HfScAg8 (P4/m)

This crystal was derived from ZrAg4 (I4/m) by replacing 50% of the Zr by Sc in an ordered pattern, then replacing Zr by Hf.

Method
We optimised the atoms and lattice with plane-wave r2SCAN in our DFT code, keeping the symmetry. For comparison we relaxed it with PBEsol (our DFT code), the machine-learned potential MACE-MPA-0 and OFR2 (VASP).

Computing times, on virtual CPUs of a shared AMD EPYC server
Method | k-points | One run
r2SCAN (our DFT code) | 8×5×5 | 58 s on 1 CPU
PBEsol (our DFT code) | 8×5×5 | 51 s on 1 CPU
OFR2 (VASP) | 8×5×5 | not given
r2SCAN+SOC (our DFT code) | 8×5×5 | 1.9 min on 2 CPUs
MACE-MPA-0 | n/a | under 1 s on 1 CPU
One run is the wall time to compute the 10-atom cell from scratch, at fixed geometry with those k-points, plus any analysis of its bands, orbitals and charges, which differs between methods.

OFR2 is an orbital-free form of r2SCAN, made for metals, which takes the density's Laplacian in place of the kinetic energy density. The density of states is a broadened average over interpolated bands, and can be 20% or more from the value at the Fermi level itself.

Structure
The crystal is tetragonal, P4/m (No. 83), with a = 6.621 Å, c = 4.033 Å. Its sites are Sc 1a (0, 0, 0); Hf 1d (1/2, 1/2, 1/2); Ag 4j (0.399, 0.201, 0), 4k (0.102, 0.300, 1/2).

Properties
Property | r2SCAN | PBEsol | MACE-MPA-0 | OFR2
Formation energy (eV/atom) | −0.100 | −0.156 | −0.086 | −0.125
Volume per atom (Å³) | 17.68 | 17.16 | 18.26 | 17.21
Bulk modulus (GPa) | n/a | 124 | 96 | n/a
Density of states at E_F (states/eV per atom) | 0.23 | 0.23 | n/a | 0.23
Shear modulus (GPa) | n/a | 46 | 31 | n/a
Debye temperature from elasticity (K) | n/a | 272 | 226 | n/a
Highest phonon at Γ (cm⁻¹) | 214 | 221 | 179 | n/a

It has no band gap in r2SCAN.

Stability
At 0 K, r2SCAN finds no imaginary vibration at the zone centre.